Relaxed structures: NaTePO5

In NaTePO5, a fraction x of the P atoms was replaced by As. Every composition used one cell of 16 atoms with 2 of these sites, and the atoms and the lattice relaxed.

NaTePO5 (P-1), relaxed in PBEsol (VASP):
{"group": "P-1", "cell": {"a": 5.67, "b": 6.545, "c": 6.835, "alpha": 102.85, "beta": 106.73, "gamma": 109.77}, "sites": [["Na", "2i", 0.1748, 0.3604, 0.125], ["O", "2i", 0.0434, 0.6478, 0.2436], ["O", "2i", 0.0522, 0.211, 0.4221], ["O", "2i", 0.2608, 0.9311, 0.9811], ["O", "2i", 0.3737, 0.6106, 0.7002], ["O", "2i", 0.3788, 0.2762, 0.8007], ["P", "2i", 0.177, 0.3617, 0.6727], ["Te", "2i", 0.3796, 0.9444, 0.7443]]}

NaTePO5 (P-1), relaxed in HSE06 (VASP):
{"group": "P-1", "cell": {"a": 5.77, "b": 6.546, "c": 6.981, "alpha": 101.84, "beta": 108.76, "gamma": 109.96}, "sites": [["Na", "2i", 0.1691, 0.3715, 0.1343], ["O", "2i", 0.0219, 0.6473, 0.2315], ["O", "2i", 0.0416, 0.222, 0.4312], ["O", "2i", 0.2636, 0.926, 0.9713], ["O", "2i", 0.3779, 0.6109, 0.7119], ["O", "2i", 0.3804, 0.2672, 0.7903], ["P", "2i", 0.1825, 0.362, 0.6795], ["Te", "2i", 0.3814, 0.9404, 0.7478]]}

Na2Te2AsPO10 (P1), relaxed in PBEsol (VASP):
16
Lattice="5.7536 -0.0363 -0.1437 -2.3345 6.1897 0.0631 -1.9442 -2.2918 6.3193" pbc="T T T"
O 4.056 0.378 0.025
Na -0.128 1.997 0.899
O 1.465 3.972 1.24
Te 2.938 -0.293 1.449
O -1.779 3.506 1.535
O 2.147 1.691 1.832
P 2.617 3.179 1.976
O -1.026 0.29 2.582
O 2.559 3.533 3.513
As -1.181 0.672 4.27
O -0.559 2.28 4.388
O 3.049 0.328 4.725
Te -1.426 4.171 4.714
O 0.035 -0.18 5.159
Na 1.549 1.937 5.469
O -2.517 3.431 6.133

Na2Te2AsPO10 (P1), relaxed in HSE06 (VASP):
16
Lattice="5.8713 -0.0255 -0.2722 -2.3703 6.1939 0.1055 -2.1272 -2.308 6.4364" pbc="T T T"
O 4.08 0.396 0
Na -0.239 2.048 0.979
O 1.419 4.019 1.286
Te 2.947 -0.248 1.376
O -1.959 3.529 1.512
O 2.135 1.727 1.709
P 2.603 3.199 1.886
O -1.233 0.353 2.708
O 2.649 3.479 3.423
As -1.27 0.646 4.398
O -0.668 2.235 4.555
O 3.139 0.298 4.807
Te -1.532 4.12 4.808
O 0.011 -0.222 5.106
Na 1.558 1.881 5.422
O -2.65 3.424 6.183

NaTeAsO5 (P-1), relaxed in PBEsol (VASP):
{"group": "P-1", "cell": {"a": 5.895, "b": 6.711, "c": 7.16, "alpha": 100.12, "beta": 108.28, "gamma": 112.57}, "sites": [["As", "2i", 0.1734, 0.3589, 0.681], ["Na", "2i", 0.1739, 0.3753, 0.1456], ["O", "2i", 0.0284, 0.2018, 0.4162], ["O", "2i", 0.0551, 0.665, 0.2222], ["O", "2i", 0.2596, 0.9127, 0.9655], ["O", "2i", 0.3908, 0.6316, 0.701], ["O", "2i", 0.4099, 0.2811, 0.8141], ["Te", "2i", 0.4006, 0.9586, 0.7574]]}

NaTeAsO5 (P-1), relaxed in HSE06 (VASP):
{"group": "P-1", "cell": {"a": 5.986, "b": 6.725, "c": 7.31, "alpha": 99.47, "beta": 110.12, "gamma": 112.4}, "sites": [["As", "2i", 0.1791, 0.3603, 0.6877], ["Na", "2i", 0.1675, 0.3829, 0.1487], ["O", "2i", 0.0195, 0.2165, 0.4255], ["O", "2i", 0.0341, 0.6612, 0.2125], ["O", "2i", 0.263, 0.9111, 0.9583], ["O", "2i", 0.3969, 0.6316, 0.7182], ["O", "2i", 0.4051, 0.2687, 0.8005], ["Te", "2i", 0.4003, 0.9519, 0.7605]]}
